Relaxed structures: BiSbSe2Te

Sheets with different numbers of (0001) layers were taken from layered BiSbSe2Te, stacked as in the bulk. Each sheet stands free in vacuum, and its atoms and in-plane lattice relaxed.

A sheet of BiSbSe2Te (R-3m), 1 layer, relaxed in PBE+D3(BJ) (VASP):
5
Lattice="4.1418 0 0 -2.0709 3.5869 0 0 0 20.1969" pbc="T T F"
Se 2.071 1.196 6.47
Bi 0 0 8.047
Te 0 2.391 10.209
Sb 2.071 1.196 12.239
Se 0 0 13.725

A sheet of BiSbSe2Te (R-3m), 2 layers, relaxed in PBE+D3(BJ) (VASP):
10
Lattice="4.157 0 0 -2.0785 3.6001 0 0 0 29.7523" pbc="T T F"
Se 2.079 1.2 6.455
Bi 0 0 8.019
Te 0 2.4 10.181
Sb 2.079 1.2 12.196
Se 0 0 13.686
Se 0 2.4 16.066
Sb 2.079 1.2 17.557
Te 0 0 19.571
Bi 0 2.4 21.733
Se 2.079 1.2 23.297

A sheet of BiSbSe2Te (R-3m), 3 layers, relaxed in PBE+D3(BJ) (VASP):
15
Lattice="4.1597 0 0 -2.0799 3.6024 0 0 0 39.3618" pbc="T T F"
Se 2.08 1.201 6.441
Bi 0 0 8.004
Te 0 2.402 10.165
Sb 2.08 1.201 12.178
Se 0 0 13.668
Se 0 2.402 16.043
Sb 2.08 1.201 17.528
Te 0 0 19.545
Bi 0 2.402 21.696
Se 2.08 1.201 23.268
Se 0 0 25.694
Bi 0 2.402 27.272
Te 2.08 1.201 29.416
Sb 0 0 31.444
Se 0 2.402 32.916
